Computed properties of TiTe2Se (P21/m)

This crystal was built from TiSe3 (P21/m) by replacing 66.7% of the Se by Te in an ordered pattern.

Method
Structure relaxed by r2SCAN+D3(BJ) in our DFT code. Relaxed separately: the hybrid HSE06+D3(BJ) (our DFT code) and rVV10 (our DFT code).

Computing times, on virtual CPUs of a shared AMD EPYC server
Method | k-points | One run
r2SCAN+D3(BJ) (our DFT code) | 7×11×4 | 2.3 min on 1 CPU
r2SCAN+D3(BJ) (VASP) | 7×11×4 | not given
rVV10 (our DFT code) | 7×11×4 | 2.2 min on 1 CPU
TM (VASP) | 7×11×4 | not given
r2SCAN (our DFT code) | 7×11×4 | 1.9 min on 1 CPU
HSE12 (VASP) | 4×6×2 | not given
HSE06+D3(BJ) (our DFT code) | 6×9×3 | 80 s on 6 CPUs
One run is the wall time to compute the 8-atom cell from scratch, at fixed geometry with those k-points, plus any analysis of its bands, orbitals and charges, which differs between methods.

HSE06+D3(BJ) (our DFT code): In tests on layered crystals, this functional made a layer's own lattice about 1% too small, and put the layers about 3% too close. HSE06+D3(BJ) tends to make a metal's bands too wide and its moments too large, so a GGA is often nearer to measurement. The density of states is a broadened average over interpolated bands, and can be 20% or more from the value at the Fermi level itself.

Structure
The crystal is monoclinic (P21/m). Its primitive cell in JSON:
{"lattice_angstrom": [[5.5559, 0.0, -0.2216], [0.0, 3.6595, 0.0], [-1.497, 0.0, 9.7453]], "species": ["Ti", "Ti", "Se", "Se", "Te", "Te", "Te", "Te"], "fractional": [[0.1912, 0.75, 0.3245], [0.8088, 0.25, 0.6755], [0.0833, 0.75, 0.8138], [0.9167, 0.25, 0.1862], [0.6232, 0.75, 0.8472], [0.3768, 0.25, 0.1528], [0.7286, 0.75, 0.4493], [0.2714, 0.25, 0.5507]]}

Stability
At 0 K, r2SCAN+D3(BJ) finds no imaginary vibration at the zone centre. Its r2SCAN+D3(BJ) energy of mixing from TiSe3 and TiTe3 in the P21/m structure is −13 meV/atom.

Properties
Formation energy (eV/atom): r2SCAN+D3(BJ) gives −0.720, HSE06+D3(BJ) gives −0.772, rVV10 gives −0.567
Volume per atom (Å³): r2SCAN+D3(BJ) gives 24.62, HSE06+D3(BJ) gives 22.53, rVV10 gives 25.87
Bulk modulus (GPa): rVV10 gives 39
Density of states within 0.4 eV of E_F (states/eV per atom): r2SCAN+D3(BJ) gives 0.26, HSE06+D3(BJ) gives 0.18, rVV10 gives 0.33

It has no band gap in r2SCAN+D3(BJ), and the states at the Fermi level are mainly Te p and Ti d. It has none in HSE06+D3(BJ) either.